Relaxed structures: ScInAlAs3

One point defect at a time was put into ScInAlAs3: Al-on-As antisite (next to 3 In and 3 Sc); As interstitial; In interstitial. The perfect cell has 24 atoms. Its lattice was held, and the atoms relaxed.

A neutral Al-on-As antisite (next to 3 In and 3 Sc) in ScInAlAs3 (P3m1), 24-atom cell, relaxed in PBEsol (VASP):
{"group": "P3m1", "cell": {"a": 7.7, "c": 9.475}, "sites": [["Al", "1a", 0, 0, 0.3372], ["Al", "1a", 0, 0, 0.818], ["Al", "3d", 0.5005, 0.001, 0.327], ["As", "1b", "1/3", "2/3", 0.4782], ["As", "1c", "2/3", "1/3", 0.1756], ["As", "3d", 0.0017, 0.5008, 0.8465], ["As", "3d", 0.1649, 0.3299, 0.1794], ["As", "3d", 0.3406, 0.1703, 0.476], ["In", "1c", "2/3", "1/3", 0.6699], ["In", "3d", 0.1717, 0.3435, 0.6577], ["Sc", "1b", "1/3", "2/3", 0.0126], ["Sc", "3d", 0.3416, 0.1708, 0.0163]]}

A neutral As interstitial in ScInAlAs3 (P3m1), 24-atom cell, relaxed in PBEsol (VASP):
25
Lattice="7.6998 0 0 -3.8499 6.6682 0 0 0 9.4751" pbc="T T T"
Sc 7.663 0.027 0.053
Sc 1.875 3.338 0.053
Sc 5.759 3.333 0.051
Sc 3.813 0.011 0.595
As 1.788 1.18 1.697
As 5.84 1.178 1.699
As -0.034 4.341 1.699
As 3.818 4.454 1.776
Al -0.037 2.234 3.029
Al 3.816 2.202 3.078
Al -1.933 5.582 3.078
Al 1.87 5.579 3.078
As 3.82 0.007 4.453
As -0.03 0.127 4.495
As -1.861 3.287 4.496
As 1.791 3.281 4.495
In 3.813 4.457 5.537
In 1.866 1.136 6.234
In 5.779 1.141 6.233
In -0.032 4.412 6.233
As -0.029 2.23 7.969
As 3.814 4.456 8.017
As 3.823 1.817 8.066
As -1.596 5.768 8.066
As 1.519 5.781 8.065

A neutral In interstitial in ScInAlAs3 (P3m1), 24-atom cell, relaxed in PBEsol (VASP):
{"group": "P3m1", "cell": {"a": 7.7, "c": 9.475}, "sites": [["Al", "1a", 0, 0, 0.5624], ["Al", "3d", 0.0045, 0.5023, 0.3215], ["As", "1a", 0, 0, 0.8375], ["As", "1b", "1/3", "2/3", 0.4702], ["As", "1c", "2/3", "1/3", 0.1775], ["As", "3d", 0.1861, 0.3723, 0.1573], ["As", "3d", 0.3443, 0.1721, 0.4639], ["As", "3d", 0.5144, 0.0288, 0.838], ["In", "1a", 0, 0, 0.2685], ["In", "1c", "2/3", "1/3", 0.6432], ["In", "3d", 0.1865, 0.3729, 0.6754], ["Sc", "1b", "1/3", "2/3", 0.9605], ["Sc", "3d", 0.3298, 0.1649, 0.0133]]}
